Crystal record: TaNb3As4Se4 (C2)

TaNb3As4Se4 was modelled from TaAsTe (Immm) by replacing Te by Se, then replacing 75% of the Ta by Nb in an ordered pattern.

How was it computed?
Structure relaxed by r2SCAN in our DFT code. Relaxed separately: the hybrid HSE06 (our DFT code), PBEsol (our DFT code) and the machine-learned potential PET-OMat-S.

Computing times, on virtual CPUs of a shared AMD EPYC server
Method | k-points | One run
r2SCAN (our DFT code) | 5×5×5 | 2.2 min on 1 CPU
r2SCAN (VASP) | 5×5×5 | not given
PBEsol (our DFT code) | 5×5×5 | 78 s on 1 CPU
r2SCAN+SOC (our DFT code) | 5×5×5 | 2.4 min on 4 CPUs
HSE06 (our DFT code) | 5×5×5 | 1.7 min on 6 CPUs
PET-OMat-S | n/a | under 1 s on 1 CPU
One run is the wall time to compute the 12-atom cell from scratch, at fixed geometry with those k-points, plus any analysis of its bands, orbitals and charges, which differs between methods.

HSE06 tends to make a metal's bands too wide and its moments too large, so a GGA is often nearer to measurement. The density of states is a broadened average over interpolated bands, and can be 20% or more from the value at the Fermi level itself.

What does the calculation predict?
Formation energy (eV/atom): r2SCAN gives −0.690, HSE06 gives −0.711, PBEsol gives −0.640, PET-OMat-S gives −0.604
Volume per atom (Å³): r2SCAN gives 19.00, HSE06 gives 18.60, PBEsol gives 18.39, PET-OMat-S gives 19.08
Bulk modulus (GPa): PET-OMat-S gives 104
Density of states within 0.4 eV of E_F (states/eV per atom): r2SCAN gives 0.54, HSE06 gives 0.36, PBEsol gives 0.64

It has no band gap in r2SCAN. It has none in HSE06 either.

What is known of its stability?
At 0 K, PBEsol finds it unstable, with imaginary vibration at the zone centre (down to 63i cm⁻¹).

Where are the atoms?
data_TaNb3As4Se4
_symmetry_space_group_name_H-M 'C2'
_symmetry_Int_Tables_number 5
_cell_length_a 6.27
_cell_length_b 12.292
_cell_length_c 6.27
_cell_angle_alpha 90
_cell_angle_beta 109.34
_cell_angle_gamma 90
loop_
_atom_site_label
_atom_site_fract_x
_atom_site_fract_y
_atom_site_fract_z
As1 0.1227 0 0.8767
As2 0.3767 0.0006 0.6226
Se1 0.2486 0.2121 0.2505
Se2 0.2487 0.2867 0.7487
Nb1 0 0.8786 0.5
Nb2 0 0.3795 0
Nb3 0 0.621 0
Ta1 0 0.122 0.5